K5H4Br (Immm)

K5H4Br was built from Rb5H4Cl (Immm) by replacing Rb by K, then replacing Cl by Br.

The geometry is from r2SCAN (our DFT code, 500 eV cutoff) under symmetry constraints. Single-point runs followed with the hybrid HSE06 (our DFT code). Values from PBEsol (our DFT code) and the machine-learned potential PET-MAD-S 1.6+D3(BJ) follow a separate relaxation.

Computing times, on virtual CPUs of a shared AMD EPYC server
Method | k-points | One run
r2SCAN (our DFT code) | 7×7×7 | 54 s on 1 CPU
PBEsol (our DFT code) | 7×7×7 | 37 s on 1 CPU
LAK (VASP) | 7×7×7 | not given
HLE17 (VASP) | 7×7×7 | not given
HSE06 (our DFT code) | 4×4×4 | 32 s on 2 CPUs
r2SCANh (our DFT code) | 4×4×4 | 46 s on 2 CPUs
PET-MAD-S 1.6+D3(BJ) | n/a | under 1 s on 1 CPU
One run is the wall time to compute the 10-atom cell from scratch, at fixed geometry with those k-points, plus any analysis of its bands, orbitals and charges, which differs between methods.

The formation energy's elemental references include the Br2 molecule.

The crystal is orthorhombic (Immm). Its primitive cell in POSCAR format:
K5H4Br
1.0
-4.1274 0 0
0 6.1114 0
2.0637 -3.0557 -10.4246
H Br K
4 1 5
Direct
0.3944 0.8944 0.7887
0.6056 0.1056 0.2113
0.2064 0.7064 0.4128
0.7936 0.2936 0.5872
0 0.5 0
0 0 0
0.802 0.802 0.604
0.198 0.198 0.396
0.6173 0.6173 0.2346
0.3827 0.3827 0.7654

At 0 K, r2SCAN finds a vibration that is very soft or unstable.

Property | r2SCAN | HSE06 | PBEsol | PET-MAD-S 1.6+D3(BJ)
Band gap (eV) | 4.00 | 4.57 | 3.41 | n/a
Formation energy (eV/atom) | −0.614 | n/a | −0.515 | −0.655
Volume per atom (Å³) | 26.30 | n/a | 25.52 | 25.49
Bulk modulus (GPa) | n/a | n/a | 14 | 15
Harmonic-mean electron mass (m_e) | 0.634 | n/a | 0.612 | n/a
Harmonic-mean hole mass (m_e) | 3.19 | n/a | 2.75 | n/a

In r2SCAN the gap is indirect; the valence edge is mainly H s. HLE17 in the program VASP disagrees on the harmonic-mean hole mass, giving 4.41 m_e.